Crystal record: Hf2GeN2O3 (Cmc21)

Hf2GeN2O3 was built from Hf3N2O3 (Cmcm) by replacing 33.3% of the Hf by Ge in an ordered pattern.

We optimised the atoms and lattice with plane-wave PBEsol, keeping the symmetry. We then ran the hybrid HSE06 on the result. For comparison we relaxed it with the machine-learned potential MACE-MPA-0+D3(BJ) and r2SCAN+rVV10.

Computing times, on virtual CPUs of a shared Intel Xeon (Granite Rapids) server
Method | k-points | One run
PBEsol | 7×7×3 | 4.7 min on 1 CPU
r2SCAN+rVV10 | 7×7×3 | 2.6 min on 1 CPU
HSE06 | 4×4×2 | 3 min on 4 CPUs
MACE-MPA-0+D3(BJ) | n/a | under 1 s on 1 CPU
One run is the wall time to compute the 16-atom cell from scratch, at fixed geometry with those k-points, plus any analysis of its bands, orbitals and charges, which differs between methods.

In PBEsol, the conduction edge lies off the points of symmetry and was only roughly located, which at times puts the electron mass 10% or more off.

Property | PBEsol | HSE06 | MACE-MPA-0+D3(BJ) | r2SCAN+rVV10
Band gap (eV) | 2.02 | 3.32 | n/a | 2.48
Formation energy (eV/atom) | −2.064 | n/a | −2.189 | −2.242
Volume per atom (Å³) | 13.09 | n/a | 13.18 | 13.05
Bulk modulus (GPa) | n/a | n/a | 137 | n/a
Harmonic-mean electron mass (m_e) | 1.258 | n/a | n/a | 1.072

In PBEsol the gap is nearly direct; the valence edge is mainly N p; the conduction edge is mainly Hf d and Ge s.

At 0 K, PBEsol finds no imaginary vibration at the zone centre.

{"space_group": "Cmc21 (No. 36)", "abc_angstrom": [3.821, 10.366, 10.575], "angles": [90, 90, 90], "sites": [["N", "4a", 0, 0.3192, 0.0819], ["N", "4a", 0, 0.2814, 0.4325], ["O", "4a", 0, 0.2488, 0.759], ["O", "4a", 0, 0.0372, 0.3851], ["O", "4a", 0, 0.0427, 0.1134], ["Hf", "4a", 0, 0.1875, 0.2457], ["Ge", "4a", 0, 0.1286, 0.5421], ["Hf", "4a", 0, 0.1504, 0.9403]]}

Ge has 3 N at 1.96 to 2.03 and 2 O at 1.91 to 1.93 Å.